Tetragonal Cd3Hg2S3Te2 from first principles

This crystal was derived from Cd3Zn2S3Te2 (I-4m2; itself made from CdS by substitution) by replacing Zn by Hg.

How was it computed?
VASP relaxed the cell in PBEsol, with PBE PAW potentials (S, Cd, Te, Hg), a 450 eV cutoff, Gaussian smearing of 0.02 eV. That geometry also served for the hybrid HSE06 (VASP). A copy was also relaxed with the machine-learned potential PET-OMAD-S.

Computing times, on virtual CPUs of a shared Intel Xeon server
Method | k-points | One run
PBEsol (VASP) | 6×6×6 | 2.9 min on 1 CPU
r2SCAN (VASP) | 6×6×6 | 2.7 min on 8 CPUs
Hartree-Fock (VASP) | 4×4×4 | 26 min on 16 CPUs
HSE06 (VASP) | 4×4×4 | 18 min on 16 CPUs
PET-OMAD-S | n/a | under 1 s on 1 CPU
One run is the wall time to compute the 10-atom cell from scratch, at fixed geometry with those k-points, plus any analysis of its bands, orbitals and charges, which differs between methods. Semilocal runs correct the energies, forces and stresses of HSE06 (VASP) for a coarse k-mesh, and a single run's time leaves them out.

Spin-orbit coupling is left out of the properties listed below, though the crystal holds Hg and Te. The formation energy's elemental references include the S8 molecule. The HSE06 k-mesh is coarse, which can put its gap about 0.1 eV off.

What does the calculation predict?
Method | Band gap (eV) | Formation energy (eV/atom) | Volume per atom (Å³) | Bulk modulus (GPa)
PBEsol | 0.00 | −0.353 | 28.55 | 52
HSE06 | 0.75 | n/a | n/a | n/a
PET-OMAD-S | n/a | −0.363 | 28.48 | 50

It has no band gap in PBEsol. Hartree-Fock typically makes a semiconductor's gap 5.9 eV too wide. Hartree-Fock in the program VASP disagrees on the band gap, giving 6.44 eV.

What is known of its stability?
At 0 K, PBEsol finds no imaginary vibration at the zone centre.

Where are the atoms?
The crystal is tetragonal (I-4m2). Its primitive cell in extended XYZ format, in Å:
10
Lattice="0 -4.3411 0 -4.3411 0 0 2.1706 -2.1706 -15.1503" pbc="T T T"
S -2.171 -4.341 -7.575
S -2.171 -4.341 -13.806
S -2.171 -4.341 -1.344
Hg 0 -4.341 -6.176
Hg -2.171 -2.171 -8.974
Cd 0 0 0
Cd -2.171 -2.171 -2.704
Cd 0 -4.341 -12.447
Te 0 -2.171 -4.437
Te 0 -2.171 -10.714